Crystal record: Mg4CdO5 (I4/m)

Mg4CdO5 was built from Mg4ZnO5 (I4/m; itself made from MgO by substitution) by replacing Zn by Cd.

Structure relaxed by PBE in a DFT program. Also run on that structure: the hybrid HSEsol. Relaxed separately: the machine-learned potential MACE-MPA-0 and r2SCAN.

Computing times, on virtual CPUs of a shared Intel Xeon (Granite Rapids) server
Method | k-points | One run
PBE | 8×8×8 | 94 s on 1 CPU
r2SCAN | 8×8×8 | 49 s on 1 CPU
HSEsol | 4×4×4 | 3.1 min on 1 CPU
MACE-MPA-0 | n/a | 1.1 s on 1 CPU
One run is the wall time to compute the 10-atom cell from scratch, at fixed geometry with those k-points, plus any analysis of its bands, orbitals and charges, which differs between methods.

Property | Method and value
Band gap (eV) | PBE gives 2.29, HSEsol gives 3.73, r2SCAN gives 3.12
Formation energy (eV/atom) | PBE gives −2.289, MACE-MPA-0 gives −2.438, r2SCAN gives −2.560
Volume per atom (Å³) | PBE gives 10.53, MACE-MPA-0 gives 10.52, r2SCAN gives 10.17
Bulk modulus (GPa) | MACE-MPA-0 gives 142
Harmonic-mean electron mass (m_e) | PBE gives 0.292, r2SCAN gives 0.328

In PBE the gap is indirect; the valence edge is mainly O p; the conduction edge is mainly Mg s, O s and Cd s.

At 0 K, MACE-MPA-0 finds no imaginary vibration in a supercell of 80 atoms.

data_Mg4CdO5
_symmetry_space_group_name_H-M 'I4/m'
_symmetry_Int_Tables_number 87
_cell_length_a 6.926
_cell_length_b 6.926
_cell_length_c 4.388
_cell_angle_alpha 90
_cell_angle_beta 90
_cell_angle_gamma 90
loop_
_atom_site_label
_atom_site_fract_x
_atom_site_fract_y
_atom_site_fract_z
O1 0.1828 0.3876 0
O2 0 0 0
Mg1 0.3029 0.1038 0
Cd1 0 0 0.5

Mg has 6 O at 2.07 to 2.22 Å; Cd has 6 O at 2.19 to 2.33 Å.